Relaxed structures: Hf2CoAuSn2

Films of Hf2CoAuSn2 with (11-20) faces were cut to different thicknesses. Each has the bulk's composition, and bare surfaces. Indices refer to the conventional cell of the ordered crystal (R3m). On the cubic axes of the simpler crystal in which Co and Au aren't told apart, (11-20) is of the type {110}. The in-plane lattice was held at the bulk's, and all atoms relaxed.

The (11-20) surface of Hf2CoAuSn2 (R3m), 4.4 Å film, relaxed in PBEsol (VASP):
12
Lattice="7.5986 0.0001 0 -2.5352 7.1668 0 0 0 15.1946" pbc="T T F"
Sn -1.131 3.698 6.198
Au 3.696 2.744 6.298
Sn 1.223 7.027 6.399
Hf 1.088 1.719 6.682
Co -1.274 6.27 6.742
Hf 3.988 5.418 6.973
Hf 5.256 1.834 8.221
Co -0.006 2.687 8.453
Hf -0.18 5.303 8.513
Sn 2.49 3.443 8.796
Au 2.428 6.327 8.896
Sn 0.136 0.114 8.997

The (11-20) surface of Hf2CoAuSn2 (R3m), 6.6 Å film, relaxed in PBEsol (VASP):
18
Lattice="7.5986 0.0001 0 -2.5352 7.1668 0 0 0 17.3892" pbc="T T F"
Sn -0.967 3.667 6.193
Sn 1.116 6.81 6.176
Au 3.902 2.457 6.344
Hf 1.211 1.713 6.605
Co -1.367 6.34 6.663
Hf 4.092 5.179 6.997
Sn 7.478 0.227 8.695
Hf 5.251 2.526 8.695
Co 0.08 2.72 8.695
Sn 2.329 3.641 8.695
Hf -0.458 5.394 8.695
Au 2.248 6.62 8.695
Hf 4.092 5.179 10.392
Co -1.367 6.34 10.727
Hf 1.211 1.713 10.784
Au 3.902 2.457 11.045
Sn -0.967 3.667 11.196
Sn 1.116 6.81 11.213

The (11-20) surface of Hf2CoAuSn2 (R3m), 8.8 Å film, relaxed in PBEsol (VASP):
24
Lattice="7.5986 0.0001 0 -2.5352 7.1668 0 0 0 19.5838" pbc="T T F"
Sn 1.231 6.946 6.197
Sn -1.09 3.634 6.319
Au 3.782 2.626 6.461
Hf 1.14 1.684 6.636
Hf 3.971 5.41 6.625
Co -1.333 6.284 6.718
Hf 5.21 1.93 8.601
Co -0.005 2.659 8.666
Sn 2.371 3.599 8.667
Hf -0.154 5.394 8.661
Au 2.516 6.353 8.714
Sn 0.075 0.066 8.792
Sn -1.193 3.649 10.792
Sn 3.639 0.016 10.917
Hf 1.114 1.811 10.923
Au 3.783 2.769 10.87
Co -1.272 6.242 10.917
Hf 3.942 5.513 10.982
Co -0.065 2.701 12.866
Hf -0.127 5.267 12.947
Hf 5.239 1.827 12.958
Au 2.514 6.21 13.123
Sn 0.177 0.05 13.264
Sn 2.499 3.363 13.386
